Magnetic moments of EuRu4P2 (P42/mnm)

The starting structure is that of CaCu4P2 (P42/mnm), with Ca replaced by Eu, and Cu replaced by Ru.

VASP relaxed the atoms and the lattice in PBE+U, with PBE PAW potentials (P, Ru_pv, Eu), a 520 eV cutoff, Gaussian smearing of 0.1 eV, U = 6 eV on Eu f and 4×4×7 k-points along the computed cell's own vectors. The spins are collinear and spin–orbit coupling is left out, so no moment has an orbital part. An atom's moment is the part within a sphere round it, so the atoms' moments needn't add up to the cell's. In a test, a search of spin orders like the one below ended with antiparallel spins for three in four known antiferromagnets, and with parallel ones for seven in eight ferromagnets.

Computing times, on virtual CPUs of a shared Intel Xeon server
Method | k-points | Work | Runs | Total CPU time
PBE+U (VASP) | 4×4×7 | 1 cell of 14 atoms, relaxed | 6 | 68 h
A total includes any relaxation, mostly from another method's geometry, and further runs for band edges, spin states, other properties or references, whose cells and meshes can differ.

The PBE+U formation energy is against the pure elements, each relaxed by the same method, and has no fitted corrections. In a test on known compounds, such values lay typically 0.05 eV per atom from measured enthalpies, and over 0.18 in one case of ten. It doesn't show whether the crystal is stable against other compounds.

Net spin moment of the 14-atom cell: PBE+U gives 13.50 μB
Formation energy: PBE+U gives −0.529 eV/atom
Volume: PBE+U gives 15.49 Å³ per atom

In PBE+U the state given has parallel spins, and no gap or one of under 0.1 eV. Its spins started with sizes of 7 μB on Eu. The crystal was first relaxed from a start with parallel spins, and two other patterns of signs were then tried at that geometry. The first state is the one given. The nearest other had antiparallel spins that cancel, and lay within 1 meV per atom of Eu of it, above or below. So small a difference leaves the true order open. The relaxation kept the symmetry of the atoms and their starting spins. Any distortions of under 0.02 Å were then averaged out.

The crystal is tetragonal (P42/mnm). Its 14-atom cell in POSCAR format:
EuRu4P2
1.0
7.5518 0 0
0 7.5518 0
0 0 3.803
P Ru Eu
4 8 2
Direct
0.723 0.723 0
0.277 0.277 0
0.223 0.777 0.5
0.777 0.223 0.5
0.4244 0.84 0
0.0756 0.34 0.5
0.16 0.5756 0
0.84 0.4244 0
0.66 0.9244 0.5
0.34 0.0756 0.5
0.5756 0.16 0
0.9244 0.66 0.5
0.5 0.5 0.5
0 0 0

Spin moments in μB, in the same order of atoms:
PBE+U: −0.01 −0.01 −0.01 −0.01 −0.05 −0.05 −0.05 −0.05 −0.05 −0.05 −0.05 −0.05 6.61 6.61